Relaxed structures: Ta2NbW3

Films of Ta2NbW3 with (010) faces were cut to different thicknesses. Each has the bulk's composition, and bare surfaces. Indices refer to the conventional cell of the ordered crystal (Cmmm). On the cubic axes of the simpler crystal in which Nb and Ta aren't told apart, (010) is of the type {110}. The in-plane lattice was held at the bulk's, and all atoms relaxed.

Ta2NbW3 (Cmmm), relaxed in r2SCAN:
{"group": "Cmmm", "cell": {"a": 4.573, "b": 13.67, "c": 6.446}, "sites": [["Nb", "4j", 0, 0.3339, 0.5], ["Ta", "2a", 0, 0, 0], ["Ta", "2d", 0, 0, 0.5], ["Ta", "4i", 0, 0.3333, 0], ["W", "4l", 0, 0.5, 0.2501], ["W", "8n", 0, 0.1668, 0.2503]]}

Ta2NbW3 (Cmmm), relaxed in PBEsol:
{"group": "Cmmm", "cell": {"a": 4.543, "b": 13.581, "c": 6.413}, "sites": [["Nb", "4j", 0, 0.3338, 0.5], ["Ta", "2a", 0, 0, 0], ["Ta", "2d", 0, 0, 0.5], ["Ta", "4i", 0, 0.3333, 0], ["W", "4l", 0, 0.5, 0.2502], ["W", "8n", 0, 0.1669, 0.2505]]}

The (010) surface of Ta2NbW3 (Cmmm), 6.8 Å film, relaxed in r2SCAN:
12
Lattice="6.4444 0 0 0 4.5731 0 0 0 17.5325" pbc="T T F"
Ta 0 0 6.517
Nb 3.222 0 6.494
W 1.61 2.287 6.541
W 4.835 2.287 6.541
W 1.611 0 8.766
W 4.833 0 8.766
Ta 0 2.287 8.766
Ta 3.222 2.287 8.766
Ta 0 0 11.015
Nb 3.222 0 11.039
W 1.61 2.287 10.991
W 4.835 2.287 10.991

The (010) surface of Ta2NbW3 (Cmmm), 6.8 Å film, relaxed in PBEsol:
12
Lattice="6.4132 0 0 0 4.543 0 0 0 17.5325" pbc="T T F"
Ta 0 0 6.526
Nb 3.207 0 6.51
W 1.602 2.272 6.559
W 4.811 2.272 6.559
W 1.604 0 8.766
W 4.81 0 8.766
Ta 0 2.272 8.766
Ta 3.207 2.272 8.766
Ta 0 0 11.007
Nb 3.207 0 11.023
W 1.602 2.272 10.974
W 4.811 2.272 10.974

The (010) surface of Ta2NbW3 (Cmmm), 13.6 Å film, relaxed in r2SCAN:
24
Lattice="6.4444 0 0 0 4.5731 0 0 0 24.3232" pbc="T T F"
Ta 0 0 6.509
Nb 3.222 0 6.477
W 1.606 2.287 6.532
W 4.838 2.287 6.532
W 1.613 0 8.721
W 4.832 0 8.721
Ta 0 2.287 8.747
Ta 3.222 2.287 8.733
Ta 0 0 11.024
Nb 3.222 0 11.014
W 1.615 2.287 11.025
W 4.83 2.287 11.025
W 1.615 0 13.298
W 4.83 0 13.298
Ta 0 2.287 13.299
Nb 3.222 2.287 13.309
Ta 0 0 15.576
Ta 3.222 0 15.59
W 1.613 2.287 15.602
W 4.832 2.287 15.602
W 1.606 0 17.791
W 4.838 0 17.791
Ta 0 2.287 17.814
Nb 3.222 2.287 17.846

The (010) surface of Ta2NbW3 (Cmmm), 13.6 Å film, relaxed in PBEsol:
24
Lattice="6.4132 0 0 0 4.543 0 0 0 24.3232" pbc="T T F"
Ta 0 0 6.539
Nb 3.207 0 6.517
W 1.6 2.272 6.566
W 4.813 2.272 6.566
W 1.605 0 8.743
W 4.808 0 8.743
Ta 0 2.272 8.767
Ta 3.207 2.272 8.754
Ta 0 0 11.031
Nb 3.207 0 11.023
W 1.608 2.272 11.033
W 4.805 2.272 11.033
W 1.608 0 13.29
W 4.805 0 13.29
Ta 0 2.272 13.292
Nb 3.207 2.272 13.3
Ta 0 0 15.557
Ta 3.207 0 15.569
W 1.605 2.272 15.581
W 4.808 2.272 15.581
W 1.6 0 17.757
W 4.813 0 17.757
Ta 0 2.272 17.784
Nb 3.207 2.272 17.806

The (010) surface of Ta2NbW3 (Cmmm), 20.4 Å film, relaxed in r2SCAN:
36
Lattice="6.4444 0 0 0 4.5731 0 0 0 31.114" pbc="T T F"
Ta 0 0 6.49
Nb 3.222 0 6.457
W 1.608 2.287 6.506
W 4.836 2.287 6.506
W 1.612 0 8.701
W 4.832 0 8.701
Ta 0 2.287 8.722
Ta 3.222 2.287 8.709
Ta 0 0 11.002
Nb 3.222 0 10.988
W 1.614 2.287 11
W 4.83 2.287 11
W 1.614 0 13.273
W 4.83 0 13.273
Ta 0 2.287 13.277
Nb 3.222 2.287 13.283
Ta 0 0 15.557
Ta 3.222 0 15.557
W 1.612 2.287 15.557
W 4.833 2.287 15.557
W 1.614 0 17.841
W 4.83 0 17.841
Ta 0 2.287 17.837
Nb 3.222 2.287 17.831
Ta 0 0 20.112
Nb 3.222 0 20.126
W 1.614 2.287 20.114
W 4.83 2.287 20.114
W 1.612 0 22.413
W 4.832 0 22.413
Ta 0 2.287 22.392
Ta 3.222 2.287 22.405
Ta 0 0 24.624
W 1.608 2.287 24.607
W 4.836 2.287 24.607
Nb 3.222 0 24.657

The (010) surface of Ta2NbW3 (Cmmm), 20.4 Å film, relaxed in PBEsol:
36
Lattice="6.4132 0 0 0 4.543 0 0 0 31.114" pbc="T T F"
Ta 0 0 6.54
Nb 3.207 0 6.518
W 1.6 2.272 6.567
W 4.813 2.272 6.567
W 1.605 0 8.743
W 4.809 0 8.743
Ta 0 2.272 8.764
Ta 3.207 2.272 8.752
Ta 0 0 11.029
Nb 3.207 0 11.019
W 1.607 2.272 11.028
W 4.806 2.272 11.028
W 1.607 0 13.286
W 4.806 0 13.286
Ta 0 2.272 13.29
Nb 3.207 2.272 13.295
Ta 0 0 15.557
Ta 3.207 0 15.557
W 1.604 2.272 15.557
W 4.809 2.272 15.557
W 1.607 0 17.828
W 4.806 0 17.828
Ta 0 2.272 17.824
Nb 3.207 2.272 17.819
Ta 0 0 20.085
Nb 3.207 0 20.095
W 1.607 2.272 20.086
W 4.806 2.272 20.086
W 1.605 0 22.371
W 4.809 0 22.371
Ta 0 2.272 22.35
Ta 3.207 2.272 22.362
W 1.6 2.272 24.547
W 4.813 2.272 24.547
Ta 0 0 24.574
Nb 3.207 0 24.596
